Relaxed structures: SnO

Sheets with different numbers of (010) layers were taken from layered SnO, stacked as in the bulk. Each sheet stands free in vacuum, and its atoms and in-plane lattice relaxed.

A sheet of SnO (Pmn21), 1 layer, relaxed in rVV10:
4
Lattice="3.4264 0 0 0 3.886 0 0 0 15.6935" pbc="T T F"
Sn 0 2.058 6.499
O 1.713 0.857 7.162
O 0 2.8 8.531
Sn 1.713 0.115 9.194

A sheet of SnO (Pmn21), 2 layers, relaxed in rVV10:
8
Lattice="3.4184 0 0 0 3.9013 0 0 0 21.5819" pbc="T T F"
Sn 0 2.065 6.484
O 1.709 0.862 7.147
O 0 2.813 8.514
Sn 1.709 0.112 9.18
Sn 0 2.062 12.402
O 1.709 0.863 13.068
O 0 2.813 14.435
Sn 1.709 0.114 15.097

A sheet of SnO (Pmn21), 3 layers, relaxed in rVV10:
12
Lattice="3.4157 0 0 0 3.9085 0 0 0 27.4702" pbc="T T F"
Sn 0 2.067 6.478
O 1.708 0.864 7.141
O 0 2.819 8.506
Sn 1.708 0.11 9.172
Sn 0 2.067 12.387
O 1.708 0.867 13.052
O 0 2.821 14.419
Sn 1.708 0.113 15.083
Sn 0 2.065 18.298
O 1.708 0.865 18.964
O 0 2.819 20.329
Sn 1.708 0.113 20.993

A sheet of SnO (Pmn21), 4 layers, relaxed in rVV10:
16
Lattice="3.4143 0 0 0 3.9125 0 0 0 33.3585" pbc="T T F"
Sn 0 2.07 6.474
O 1.707 0.867 7.138
O 0 2.824 8.502
Sn 1.707 0.111 9.168
Sn 0 2.066 12.382
O 1.707 0.866 13.047
O 0 2.822 14.412
Sn 1.707 0.11 15.077
Sn 0 2.066 18.281
O 1.707 0.866 18.946
O 0 2.822 20.312
Sn 1.707 0.11 20.977
Sn 0 2.068 24.19
O 1.707 0.868 24.857
O 0 2.824 26.221
Sn 1.707 0.114 26.885
